Relaxed structures: TiSn2S6

Biaxial strain was applied to a sheet of TiSn2S6 in its plane. Positive strain is tensile. Only the atoms relaxed in the strained cells.

A sheet of TiSn2S6, relaxed in PBEsol (GPAW):
9
Lattice="9.5103 0.0014 0 -0.6638 3.4894 0 0 0 15.9773" pbc="T T F"
S 1.149 0.219 6.534
S 7.155 1.361 6.509
S 3.681 2.508 6.589
Ti 3.106 0.591 7.989
Sn -0.253 1.76 7.978
Sn 5.801 2.911 7.999
S 5.062 0.963 9.443
S 1.867 2.163 9.388
S 7.903 3.311 9.468

A sheet of TiSn2S6, relaxed in LDA (VASP):
9
Lattice="9.46 0.0025 0 -0.6599 3.4688 0 0 0 15.9773" pbc="T T F"
S 1.153 0.219 6.536
S 7.116 1.354 6.511
S 3.655 2.492 6.599
Ti 3.09 0.588 7.989
Sn -0.25 1.75 7.974
Sn 5.769 2.895 8.003
S 5.026 0.956 9.441
S 1.865 2.152 9.378
S 7.863 3.293 9.466

A sheet of TiSn2S6, -1.5% biaxial strain in its plane, relaxed in PBEsol (GPAW):
9
Lattice="9.3676 0.0014 0 -0.6539 3.4371 0 0 0 15.9773" pbc="T T F"
S 1.136 0.216 6.506
S 7.045 1.34 6.492
S 3.627 2.471 6.568
Ti 3.059 0.582 7.989
Sn -0.247 1.734 7.971
Sn 5.712 2.867 8.006
S 1.838 2.13 9.41
S 4.982 0.948 9.471
S 7.787 3.262 9.485

A sheet of TiSn2S6, -1.5% biaxial strain in its plane, relaxed in LDA (VASP):
9
Lattice="9.3181 0.0024 0 -0.65 3.4169 0 0 0 15.9773" pbc="T T F"
S 1.14 0.217 6.507
S 7.005 1.333 6.494
S 3.601 2.455 6.577
Ti 3.043 0.579 7.989
Sn -0.245 1.724 7.966
Sn 5.681 2.851 8.011
S 1.835 2.119 9.4
S 4.946 0.941 9.471
S 7.749 3.245 9.484

A sheet of TiSn2S6, -0.75% biaxial strain in its plane, relaxed in PBEsol (GPAW):
9
Lattice="9.4389 0.0014 0 -0.6589 3.4633 0 0 0 15.9773" pbc="T T F"
S 1.143 0.217 6.52
S 7.1 1.351 6.501
S 3.654 2.489 6.578
Ti 3.083 0.586 7.989
Sn -0.25 1.747 7.975
Sn 5.756 2.889 8.002
S 1.853 2.147 9.399
S 5.022 0.955 9.457
S 7.845 3.287 9.477

A sheet of TiSn2S6, -0.75% biaxial strain in its plane, relaxed in LDA (VASP):
9
Lattice="9.389 0.0025 0 -0.655 3.4429 0 0 0 15.9773" pbc="T T F"
S 1.147 0.218 6.521
S 7.061 1.343 6.502
S 3.628 2.474 6.588
Ti 3.066 0.583 7.989
Sn -0.247 1.737 7.97
Sn 5.725 2.873 8.007
S 1.85 2.136 9.39
S 4.986 0.949 9.456
S 7.806 3.269 9.475

A sheet of TiSn2S6, +0.75% biaxial strain in its plane, relaxed in PBEsol (GPAW):
9
Lattice="9.5816 0.0014 0 -0.6688 3.5157 0 0 0 15.9773" pbc="T T F"
S 1.156 0.22 6.548
S 7.21 1.372 6.518
S 3.708 2.527 6.601
Ti 3.129 0.595 7.989
Sn -0.256 1.773 7.981
Sn 5.845 2.934 7.996
S 5.102 0.971 9.43
S 1.882 2.179 9.376
S 7.961 3.336 9.459

A sheet of TiSn2S6, +0.75% biaxial strain in its plane, relaxed in LDA (VASP):
9
Lattice="9.5309 0.0025 0 -0.6649 3.4949 0 0 0 15.9773" pbc="T T F"
S 7.171 1.364 6.52
S 1.159 0.221 6.551
S 3.681 2.511 6.61
Ti 3.113 0.592 7.989
Sn -0.253 1.763 7.979
Sn 5.814 2.917 7.999
S 5.066 0.964 9.426
S 1.879 2.168 9.367
S 7.92 3.318 9.457

A sheet of TiSn2S6, +1.5% biaxial strain in its plane, relaxed in PBEsol (GPAW):
9
Lattice="9.6529 0.0014 0 -0.6738 3.5418 0 0 0 15.9773" pbc="T T F"
S 7.265 1.382 6.527
S 1.163 0.221 6.561
S 3.735 2.546 6.613
Ti 3.152 0.6 7.989
Sn -0.259 1.786 7.984
Sn 5.89 2.956 7.993
S 5.142 0.978 9.416
S 1.896 2.196 9.364
S 8.019 3.361 9.45

A sheet of TiSn2S6, +1.5% biaxial strain in its plane, relaxed in LDA (VASP):
9
Lattice="9.6019 0.0025 0 -0.6698 3.521 0 0 0 15.9773" pbc="T T F"
S 7.226 1.375 6.529
S 1.166 0.222 6.566
S 3.709 2.53 6.623
Ti 3.136 0.597 7.989
Sn -0.257 1.775 7.982
Sn 5.858 2.939 7.995
S 5.106 0.971 9.411
S 1.893 2.184 9.355
S 7.977 3.342 9.448
